Tetragonal Pb2CrO4 from first principles

The starting structure is that of Ca2MnO4 (I41/acd), with Mn replaced by Cr, and Ca replaced by Pb.

Method
VASP relaxed the atoms and the lattice in PBE+U, with PBE PAW potentials (O, Cr_pv, Pb_d), a 520 eV cutoff, Gaussian smearing of 0.05 eV, U = 3.7 eV on Cr d and 4×4×4 k-points along the computed cell's own vectors. r2SCAN was run once at that geometry, with no U, from the same starting spins. Its potential for Cr has the 3p shell in the core. The spins are collinear and spin–orbit coupling is left out, so no moment has an orbital part. An atom's moment is the part within a sphere round it, so the atoms' moments needn't add up to the cell's. In a test, such moments on V to Ni lay typically 0.2 to 0.4 μB from measured ordered moments. In a test, a search of spin orders like the one below ended with antiparallel spins for three in four known antiferromagnets, and with parallel ones for seven in eight ferromagnets.

Computing times, on virtual CPUs of a shared Intel Xeon server
Method | k-points | Work | Runs | Total CPU time
PBE+U (VASP) | 4×4×4 | 1 cell of 28 atoms, relaxed | 12 | 9.8 h
r2SCAN (VASP) | 4×4×4 | 1 cell of 28 atoms, fixed geometry | 1 | 3.3 h
A total includes any relaxation, mostly from another method's geometry, and further runs for band edges, spin states, other properties or references, whose cells and meshes can differ.

A machine-learned potential finds that the relaxed structure, once disturbed, distorts and gains about 8 meV per atom or more. In a metal, r2SCAN tends to overstate moments. The PBE+U formation energy is against the pure elements, each relaxed by the same method but with no U on Cr. It includes the fitted corrections of Wang et al. (2021) that the Materials Project uses: −0.687 eV for each O and −1.999 eV for each Cr. In a test on known compounds, such values lay typically 0.05 eV per atom from measured enthalpies, and over 0.18 in one case of ten. It doesn't show whether the crystal is stable against other compounds.

Structure
The crystal is tetragonal (I41/acd). Its 28-atom cell in extended XYZ format, in Å:
28
Lattice="0 -5.4167 0 -5.4167 0 0 2.7083 -2.7083 -13.6188" pbc="T T T"
O 0 -5.417 -11.636
O 0 -5.417 -1.983
O -2.708 -2.708 -1.983
O -2.708 -2.708 -11.636
O 0 -2.708 -4.826
O -2.708 -5.417 -8.792
O 0 -2.708 -8.792
O -2.708 -5.417 -4.826
O -1.71 -1.71 -6.809
O -3.707 -3.707 -6.809
O 0.999 -6.415 -6.809
O -0.999 -4.418 -6.809
O -3.707 -4.418 0
O -1.71 -0.999 0
O -0.999 -3.707 0
O -4.418 -1.71 0
Cr 0 0 0
Cr -2.708 -5.417 -6.809
Cr -2.708 -2.708 0
Cr 0 -2.708 -6.809
Pb 0 -5.417 -8.747
Pb 0 -5.417 -4.871
Pb -2.708 -2.708 -4.871
Pb -2.708 -2.708 -8.747
Pb 0 -2.708 -1.938
Pb -2.708 -5.417 -11.681
Pb 0 -2.708 -11.681
Pb -2.708 -5.417 -1.938

Spin moments in μB, in the same order of atoms:
PBE+U: −0.14 −0.14 −0.14 −0.14 0.14 0.14 0.14 0.14 0.08 0.08 0.08 0.08 −0.08 −0.08 −0.08 −0.08 2.67 −2.67 2.67 −2.67 0.03 0.03 0.03 0.03 −0.03 −0.03 −0.03 −0.03
r2SCAN: −0.11 −0.11 −0.11 −0.11 0.11 0.11 0.11 0.11 0.04 0.04 0.04 0.04 −0.04 −0.04 −0.04 −0.04 2.40 −2.40 2.40 −2.40 0.02 0.02 0.02 0.02 −0.02 −0.02 −0.02 −0.02

Results
Property | Method and value
Net spin moment of the 28-atom cell | PBE+U gives 0.00 μB, r2SCAN gives 0.00 μB
Formation energy | PBE+U gives −1.671 eV/atom
Volume | PBE+U gives 14.27 Å³ per atom

In PBE+U the state given has antiparallel spins that cancel, and no gap or one of under 0.1 eV. Its spins started with sizes of 4 μB on Cr. The crystal was first relaxed from a start with parallel spins, and two other patterns of signs were then tried at that geometry. The lower lay 4 meV per atom of Cr below the first state, so it was relaxed in its turn and is the one given. The first had parallel spins, with a net moment of 8.49 μB for this cell. So small a difference leaves the true order open. The relaxation kept the symmetry of the atoms and their starting spins. Any distortions of under 0.02 Å were then averaged out.